Relaxed structures: Ga5AsSb4

Films of Ga5AsSb4 with (100) faces were cut to different thicknesses. Each has the bulk's composition, and bare surfaces. Indices refer to the conventional cell of the ordered crystal (I-4m2). On the cubic axes of the simpler crystal in which As and Sb aren't told apart, (100) is of the type {110}. The in-plane lattice was held at the bulk's, and all atoms relaxed.

The (100) surface of Ga5AsSb4 (I-4m2), 4.3 Å film, relaxed in PBE (VASP):
20
Lattice="4.3399 0 0 0 30.4964 0 0 0 15.168" pbc="T T F"
Sb 0 1.745 6.107
Sb 0 14.019 6.099
Sb 0 19.97 6.103
Sb 0 26.227 6.196
As 0 7.815 6.58
Ga 2.17 21.12 7.132
Ga 2.17 2.813 7.237
Ga 2.17 15.067 7.25
Ga 2.17 27.268 7.34
Ga 2.17 8.813 7.446
Ga 0 24.061 7.722
Ga 0 12.02 7.828
Ga 0 18.061 7.931
Ga 0 30.315 7.918
Ga 0 5.872 8.036
As 2.17 23.063 8.588
Sb 2.17 10.978 8.972
Sb 2.17 4.722 9.065
Sb 2.17 16.994 9.061
Sb 2.17 29.268 9.069

The (100) surface of Ga5AsSb4 (I-4m2), 6.5 Å film, relaxed in PBE (VASP):
30
Lattice="4.3399 0 0 0 30.4964 0 0 0 17.3359" pbc="T T F"
Sb 0 1.453 6.207
Sb 0 13.699 6.208
Sb 0 19.958 6.215
Sb 0 25.722 6.203
As 0 7.582 6.393
Ga 2.17 2.824 6.906
Ga 2.17 8.794 6.933
Ga 2.17 15.072 6.909
Ga 2.17 27.09 6.907
Ga 2.17 21.293 6.971
Ga 0 0.263 8.668
Sb 2.17 4.856 8.668
Ga 0 6.492 8.668
Sb 2.17 10.867 8.668
Ga 0 12.504 8.668
Sb 2.17 17.104 8.668
Ga 0 18.744 8.668
As 2.17 23.11 8.668
Ga 0 24.536 8.668
Sb 2.17 29.122 8.668
Ga 2.17 2.824 10.43
Ga 2.17 8.794 10.403
Ga 2.17 15.072 10.427
Ga 2.17 21.293 10.365
Ga 2.17 27.09 10.429
As 0 7.582 10.943
Sb 0 1.453 11.129
Sb 0 13.699 11.128
Sb 0 19.958 11.121
Sb 0 25.722 11.133

The (100) surface of Ga5AsSb4 (I-4m2), 8.7 Å film, relaxed in PBE (VASP):
40
Lattice="4.3399 0 0 0 30.4964 0 0 0 19.5039" pbc="T T F"
Sb 0 13.803 5.984
Sb 0 1.334 6.196
As 0 7.5 6.17
Sb 0 20.135 6.328
Sb 0 25.665 6.44
Ga 2.17 8.674 6.771
Ga 2.17 15.065 6.874
Ga 2.17 2.676 6.952
Ga 2.17 26.991 7.227
Ga 2.17 21.325 7.312
Ga 0 12.362 8.279
Ga 0 6.336 8.383
Sb 2.17 10.776 8.416
Ga 0 0.133 8.627
Sb 2.17 4.76 8.604
Ga 0 18.605 8.56
Sb 2.17 17.013 8.691
Ga 0 24.444 8.862
Sb 2.17 29.054 8.907
As 2.17 23.063 9.061
As 0 7.815 10.443
Ga 2.17 9.196 10.642
Sb 0 13.806 10.597
Sb 0 1.765 10.813
Ga 2.17 3.357 10.944
Ga 2.17 15.381 10.877
Sb 0 20.009 10.9
Ga 2.17 21.584 11.121
Sb 0 26.025 11.088
Ga 2.17 27.611 11.225
Ga 0 6.077 12.192
Ga 0 11.742 12.277
Ga 0 17.924 12.552
Ga 0 30.314 12.63
Ga 0 23.922 12.733
Sb 2.17 10.416 13.064
Sb 2.17 4.887 13.176
Sb 2.17 16.582 13.308
As 2.17 22.748 13.334
Sb 2.17 29.051 13.52
